Relaxed structures from a DFT study of La on B's site in BAs (F-43m); neutral, La relaxed off the site

They can include metastable forms, forms that only their symmetry keeps from distorting, and reference structures, such as a clean host or a free molecule. Many lattices were held, and may come from another functional.

A supercell with the defect (32 As, 31 B and 1 La atoms), relaxed in r2SCAN:
64
Lattice="0 9.573 0 -9.573 0 0 0 0 9.573" pbc="T T T"
La -0.609 0.361 0.607
As -3.608 1.189 1.174
As -5.935 3.64 1.175
As -1.165 3.583 1.162
As -3.635 5.922 1.156
As -8.36 5.989 1.184
As -5.971 8.363 1.19
As -7.965 1.44 1.418
As -1.695 7.803 1.692
B -9.497 2.441 2.43
B -4.771 2.403 2.388
B -7.171 4.792 2.385
B -2.377 4.761 2.374
B -4.794 7.158 2.385
B -9.523 7.108 2.461
B -2.508 9.539 2.505
B -7.059 9.564 2.465
As -5.924 1.187 3.632
As -1.177 1.189 3.605
As -8.357 3.626 3.623
As -3.577 3.592 3.574
As -1.159 5.922 3.633
As -5.988 5.984 3.589
As -8.356 8.39 3.587
As -3.672 8.354 3.669
B -7.159 2.393 4.779
B -2.391 2.403 4.768
B -9.545 4.797 4.808
B -4.779 4.789 4.776
B -7.178 7.185 4.794
B -2.387 7.158 4.791
B -9.559 9.567 4.789
B -4.832 9.567 4.829
As -3.635 1.187 5.922
As -1.178 3.64 5.932
As -8.358 1.202 5.971
As -5.979 3.599 5.977
As -8.379 5.999 5.988
As -3.592 5.984 5.985
As -6.012 8.389 6.009
As -1.193 8.363 5.968
B -9.54 2.482 7.07
B -2.468 9.564 7.057
B -4.782 2.393 7.156
B -7.173 4.808 7.17
B -2.388 4.792 7.168
B -9.554 7.195 7.183
B -4.797 7.185 7.175
B -7.204 9.568 7.201
As -1.42 1.439 7.962
As -5.974 1.202 8.356
As -8.363 3.605 8.36
As -3.626 3.626 8.354
As -5.991 5.999 8.376
As -1.187 5.989 8.357
As -8.407 8.403 8.404
As -3.59 8.39 8.353
B -2.433 2.44 9.494
B -7.073 2.482 9.538
B -4.811 4.797 9.542
B -2.463 7.108 9.52
B -9.557 4.798 9.555
B -7.186 7.195 9.551
B -4.792 9.567 9.556

A supercell with the defect (108 As, 107 B and 1 La atoms), relaxed in r2SCAN:
216
Lattice="0 14.3596 0 -14.3596 0 0 0 0 14.3596" pbc="T T T"
B -9.568 0.003 0.004
B -9.575 9.574 0
B -0.005 9.566 0.004
La -0.528 0.537 0.526
As -8.368 1.197 1.199
As -3.604 1.17 1.174
As -5.98 3.589 1.189
As -1.174 3.605 1.173
As -10.681 3.671 1.184
As -13.152 5.99 1.197
As -8.351 6.004 1.197
As -3.592 5.979 1.189
As -6.006 8.349 1.197
As -10.763 8.373 1.2
As -1.199 8.366 1.199
As -3.672 10.679 1.187
As -13.156 10.751 1.203
As -8.375 10.761 1.2
As -5.991 13.149 1.197
As -10.755 13.152 1.202
As -12.682 1.512 1.511
As -1.503 12.685 1.503
B -9.548 2.401 2.4
B -4.778 2.388 2.389
B -11.941 4.807 2.392
B -7.17 4.787 2.392
B -2.39 4.778 2.389
B -14.356 7.176 2.394
B -9.562 7.182 2.395
B -4.789 7.168 2.393
B -2.403 9.545 2.402
B -11.961 9.56 2.399
B -7.184 9.561 2.395
B -4.809 11.939 2.393
B -9.563 11.96 2.399
B -7.177 14.354 2.394
B -14.286 2.464 2.464
B -14.338 11.834 2.501
B -11.841 14.332 2.499
B -2.464 14.277 2.463
As -5.981 1.187 3.591
As -1.175 1.17 3.603
As -13.134 3.645 3.646
As -8.361 3.593 3.594
As -3.583 3.58 3.582
As -10.756 5.992 3.597
As -5.979 5.976 3.59
As -1.19 5.979 3.591
As -13.159 8.364 3.602
As -8.377 8.374 3.596
As -3.596 8.358 3.595
As -10.766 10.764 3.593
As -5.995 10.753 3.597
As -13.155 13.15 3.602
As -3.646 13.129 3.645
As -8.367 13.156 3.601
As -10.683 1.183 3.67
As -1.187 10.679 3.671
B -11.942 2.392 4.807
B -7.17 2.392 4.787
B -2.389 2.388 4.777
B -14.349 4.817 4.816
B -9.564 4.786 4.787
B -4.782 4.78 4.781
B -11.957 7.18 4.793
B -7.177 7.175 4.786
B -2.393 7.168 4.788
B -14.354 9.515 4.842
B -9.572 9.571 4.792
B -4.788 9.562 4.788
B -2.394 11.939 4.808
B -11.958 11.956 4.798
B -7.181 11.956 4.793
B -14.344 14.342 4.802
B -4.817 14.348 4.816
B -9.517 14.352 4.841
As -13.152 1.195 5.99
As -8.352 1.195 6.005
As -3.592 1.187 5.98
As -10.756 3.595 5.993
As -5.979 3.589 5.978
As -1.19 3.589 5.979
As -13.156 6.001 6.003
As -8.373 5.983 5.985
As -3.591 5.976 5.978
As -1.198 8.349 6.005
As -10.768 8.379 5.99
As -5.986 8.371 5.985
As -13.16 10.757 5.996
As -8.381 10.766 5.991
As -3.598 10.753 5.994
As -1.198 13.149 5.991
As -10.76 13.158 5.996
As -6.003 13.154 6.002
B -14.356 2.393 7.176
B -9.563 2.395 7.183
B -4.788 2.392 7.169
B -11.957 4.793 7.18
B -7.177 4.786 7.176
B -2.393 4.787 7.169
B -14.357 7.189 7.189
B -9.571 7.181 7.181
B -4.787 7.175 7.176
B -11.962 9.574 7.191
B -7.182 9.569 7.182
B -2.396 9.561 7.183
B -14.358 11.959 7.185
B -9.575 11.961 7.191
B -4.794 11.956 7.181
B -11.961 14.356 7.185
B -7.19 14.355 7.189
B -2.395 14.354 7.176
As -10.764 1.198 8.374
As -6.006 1.195 8.351
As -1.199 1.197 8.368
As -13.159 3.6 8.365
As -8.377 3.595 8.376
As -3.595 3.593 8.36
As -10.768 5.989 8.38
As -5.986 5.983 8.373
As -1.198 6.004 8.35
As -13.165 8.382 8.383
As -8.38 8.378 8.379
As -3.597 8.374 8.376
As -10.773 10.771 8.388
As -5.991 10.766 8.38
As -1.201 10.762 8.374
As -13.164 13.161 8.38
As -8.384 13.162 8.383
As -3.602 13.156 8.366
B -2.401 2.401 9.547
B -14.353 4.842 9.515
B -4.841 14.352 9.516
B -9.575 -0.001 9.575
B -0.005 0.003 9.567
B -11.962 2.398 9.562
B -7.184 2.395 9.562
B -9.572 4.792 9.571
B -4.788 4.786 9.563
B -11.962 7.191 9.574
B -7.182 7.181 9.57
B -2.396 7.182 9.561
B -9.577 9.576 9.576
B -4.793 9.571 9.571
B -0.001 9.574 9.574
B -11.972 11.97 9.583
B -7.192 11.961 9.575
B -2.399 11.96 9.562
As -3.671 1.183 10.682
As -1.185 3.671 10.68
As -13.156 1.2 10.754
As -8.375 1.198 10.763
As -10.766 3.591 10.765
As -5.994 3.595 10.755
As -13.16 5.995 10.759
As -8.381 5.989 10.767
As -3.598 5.992 10.755
As -10.773 8.386 10.772
As -5.991 8.379 10.767
As -1.201 8.373 10.763
As -13.177 10.773 10.775
As -8.389 10.771 10.773
As -3.594 10.764 10.766
As -10.776 13.175 10.775
As -5.997 13.158 10.759
As -1.203 13.152 10.754
B -14.334 2.502 11.836
B -2.5 14.332 11.84
B -4.808 2.392 11.941
B -2.393 4.807 11.94
B -9.563 2.398 11.961
B -11.957 4.797 11.956
B -7.181 4.793 11.956
B -14.357 7.185 11.96
B -9.575 7.191 11.961
B -4.794 7.18 11.956
B -11.971 9.582 11.97
B -7.192 9.574 11.961
B -2.399 9.56 11.961
B -9.584 11.97 11.971
B -4.799 11.956 11.957
B 0.001 11.973 11.976
B -11.977 14.356 11.976
B -7.186 14.356 11.96
As -1.512 1.513 12.681
As -3.647 3.645 13.133
As -10.754 1.2 13.155
As -5.991 1.195 13.151
As -13.153 3.602 13.152
As -8.366 3.599 13.158
As -10.759 5.995 13.159
As -6.004 6.001 13.156
As -1.197 5.99 13.151
As -13.164 8.378 13.163
As -8.384 8.382 13.164
As -3.602 8.364 13.158
As -10.776 10.773 13.176
As -5.997 10.757 13.16
As -1.204 10.751 13.155
As -3.603 13.15 13.154
As -13.186 13.179 13.185
As -8.381 13.161 13.163
B -11.836 2.502 14.333
B -2.465 2.464 14.285
B -14.344 4.802 14.343
B -4.817 4.817 14.348
B -2.502 11.834 14.338
B -4.802 14.342 14.343
B -7.177 2.393 14.355
B -9.516 4.842 14.352
B -11.96 7.185 14.357
B -7.19 7.189 14.356
B -2.395 7.176 14.355
B -4.843 9.515 14.353
B -11.976 11.973 14.358
B -7.186 11.959 14.357

A supercell with the defect (32 As, 31 B and 1 La atoms), relaxed in HSE06 with r2SCAN's correction to the forces for the k-mesh:
64
Lattice="0 9.5368 0 -9.5368 0 0 0 0 9.5368" pbc="T T T"
La -0.615 0.373 0.612
As -3.597 1.181 1.172
As -5.915 3.623 1.173
As -1.162 3.566 1.159
As -3.622 5.897 1.151
As -8.33 5.963 1.181
As -5.95 8.326 1.187
As -7.931 1.431 1.418
As -1.693 7.769 1.69
B -9.463 2.427 2.42
B -4.753 2.392 2.378
B -2.366 4.744 2.363
B -7.143 4.772 2.375
B -4.772 7.129 2.374
B -9.484 7.082 2.451
B -7.031 9.521 2.459
B -2.496 9.506 2.493
As -5.903 1.18 3.62
As -1.175 1.181 3.595
As -8.327 3.608 3.611
As -3.564 3.576 3.562
As -1.153 5.897 3.62
As -5.966 5.959 3.577
As -8.325 8.354 3.578
As -3.659 8.319 3.656
B -7.131 2.381 4.76
B -2.381 2.392 4.751
B -9.508 4.777 4.79
B -4.76 4.769 4.758
B -2.376 7.129 4.77
B -7.15 7.156 4.776
B -9.522 9.529 4.772
B -4.814 9.528 4.811
As -3.623 1.18 5.901
As -1.175 3.623 5.912
As -1.19 8.326 5.947
As -8.328 1.194 5.951
As -5.958 3.581 5.956
As -8.348 5.974 5.968
As -3.579 5.959 5.963
As -5.992 8.354 5.99
B -9.502 2.472 7.044
B -2.462 9.521 7.028
B -4.763 2.381 7.129
B -7.145 4.788 7.143
B -2.378 4.772 7.141
B -4.779 7.156 7.147
B -9.518 7.167 7.156
B -7.178 9.532 7.175
As -1.421 1.431 7.928
As -5.953 1.194 8.326
As -8.333 3.589 8.33
As -3.613 3.608 8.324
As -5.971 5.974 8.345
As -1.184 5.963 8.327
As -3.58 8.354 8.322
As -8.381 8.372 8.379
B -2.423 2.427 9.46
B -7.046 2.472 9.499
B -9.521 4.779 9.518
B -4.793 4.777 9.505
B -2.453 7.082 9.481
B -7.159 7.167 9.515
B -4.774 9.529 9.519

A supercell with the defect (32 As, 31 B and 1 La atoms), relaxed in PBEsol with r2SCAN's correction to the forces for the k-mesh:
64
Lattice="0 9.5552 0 -9.5552 0 0 0 0 9.5552" pbc="T T T"
La -0.644 0.356 0.639
As -3.628 5.906 1.15
As -3.605 1.187 1.175
As -5.928 3.631 1.176
As -1.161 3.568 1.159
As -8.345 5.978 1.181
As -5.959 8.341 1.188
As -7.954 1.418 1.4
As -1.731 7.762 1.729
B -9.483 2.424 2.415
B -4.763 2.401 2.382
B -7.159 4.782 2.378
B -2.367 4.752 2.364
B -9.497 7.108 2.448
B -4.781 7.14 2.377
B -7.042 9.541 2.459
B -2.51 9.534 2.508
As -5.913 1.185 3.625
As -1.177 1.187 3.602
As -8.341 3.61 3.612
As -3.57 3.586 3.568
As -1.152 5.906 3.626
As -5.979 5.97 3.583
As -8.337 8.375 3.582
As -3.674 8.332 3.671
B -7.143 2.386 4.767
B -2.385 2.4 4.761
B -9.518 4.783 4.799
B -4.768 4.779 4.766
B -2.38 7.14 4.779
B -7.163 7.171 4.784
B -9.539 9.549 4.78
B -4.829 9.549 4.826
As -3.628 1.185 5.911
As -1.178 3.631 5.925
As -8.341 1.197 5.961
As -5.968 3.589 5.965
As -8.361 5.987 5.979
As -3.586 5.97 5.976
As -1.19 8.341 5.956
As -6.009 8.37 6.006
B -2.462 9.541 7.039
B -4.769 2.386 7.14
B -9.515 2.478 7.057
B -7.156 4.799 7.154
B -2.381 4.782 7.156
B -9.534 7.185 7.172
B -4.786 7.172 7.16
B -7.197 9.55 7.194
As -1.404 1.42 7.95
As -5.963 1.197 8.339
As -8.347 3.598 8.344
As -3.615 3.61 8.338
As -1.184 5.978 8.342
As -3.584 8.375 8.335
As -5.982 5.988 8.359
As -8.412 8.403 8.41
B -2.418 2.424 9.48
B -7.06 2.478 9.513
B -9.538 4.79 9.536
B -4.802 4.783 9.516
B -2.45 7.108 9.495
B -7.174 7.186 9.531
B -4.782 9.549 9.537
